Trigonal Hg2HfSnO6 from first principles

This crystal was derived from HgSnO3 (R3c; itself made from Al2O3 by substitution) by replacing 50% of the Sn by Hf in an ordered pattern.

How was it computed?
VASP relaxed the cell in PBEsol, with PBE PAW potentials (O, Sn_d, Hf_pv, Hg), a 520 eV cutoff, Gaussian smearing of 0.02 eV. That geometry also served for the hybrid PBE0 (VASP). A copy was also relaxed with the machine-learned potential MACE-MPA-0.

Computing times, on virtual CPUs of a shared server
Method | k-points | One run
PBEsol (VASP) | 5×5×5 | 1.7 min on 1 CPU
LAK (VASP) | 5×5×5 | 6.9 min on 1 CPU
PBE0 (VASP) | 3×3×3 | 4.7 min on 8 CPUs
MACE-MPA-0 | n/a | under 1 s on 1 CPU
One run is the wall time to compute the 10-atom cell from scratch, at fixed geometry with those k-points, plus any analysis of its bands, orbitals and charges, which differs between methods.

Spin-orbit coupling is left out of the properties listed below, though the crystal holds Hg.

Where are the atoms?
The crystal is trigonal, R-3 (No. 148, hexagonal axes), with a = 5.579 Å, c = 14.190 Å. Its sites are O 18f (0.0649, 0.3331, 0.0831); Hf 3b (0, 0, 1/2); Sn 3a (0, 0, 0); Hg 6c (0, 0, 0.2526).

What does the calculation predict?
Property | Method and value
Band gap (eV) | PBEsol gives 0.97, PBE0 gives 3.17
Formation energy (eV/atom) | PBEsol gives −1.728, MACE-MPA-0 gives −1.776
Volume per atom (Å³) | PBEsol gives 12.75, MACE-MPA-0 gives 13.22
Bulk modulus (GPa) | PBEsol gives 181, MACE-MPA-0 gives 158
Harmonic-mean electron mass (m_e) | PBEsol gives 0.264
Harmonic-mean hole mass (m_e) | PBEsol gives 2.05

In PBEsol the gap is direct; the valence edge is mainly O p; the conduction edge is mainly O p, Hg s and O s.

What is known of its stability?
At 0 K, PBEsol finds no imaginary vibration at the zone centre. Its PBEsol energy of mixing from HgSnO3 and HgHfO3 in the R-3c structure is −8 meV/atom.